Relaxed structures: HfTaC2

Hydrostatic pressure was applied to HfTaC2. The atoms and the lattice relaxed at each pressure.

HfTaC2 (P4/mmm), at 5 GPa, relaxed in PBE (VASP):
{"group": "P4/mmm", "cell": {"a": 3.207, "c": 4.514}, "sites": [["C", "1b", 0, 0, 0.5], ["C", "1c", 0.5, 0.5, 0], ["Hf", "1d", 0.5, 0.5, 0.5], ["Ta", "1a", 0, 0, 0]]}

HfTaC2 (P4/mmm), at 10 GPa, relaxed in PBE (VASP):
{"group": "P4/mmm", "cell": {"a": 3.19, "c": 4.491}, "sites": [["C", "1b", 0, 0, 0.5], ["C", "1c", 0.5, 0.5, 0], ["Hf", "1d", 0.5, 0.5, 0.5], ["Ta", "1a", 0, 0, 0]]}

HfTaC2 (P4/mmm), at 15 GPa, relaxed in PBE (VASP):
{"group": "P4/mmm", "cell": {"a": 3.174, "c": 4.468}, "sites": [["C", "1b", 0, 0, 0.5], ["C", "1c", 0.5, 0.5, 0], ["Hf", "1d", 0.5, 0.5, 0.5], ["Ta", "1a", 0, 0, 0]]}

HfTaC2 (P4/mmm), at 20 GPa, relaxed in PBE (VASP):
{"group": "P4/mmm", "cell": {"a": 3.158, "c": 4.448}, "sites": [["C", "1b", 0, 0, 0.5], ["C", "1c", 0.5, 0.5, 0], ["Hf", "1d", 0.5, 0.5, 0.5], ["Ta", "1a", 0, 0, 0]]}
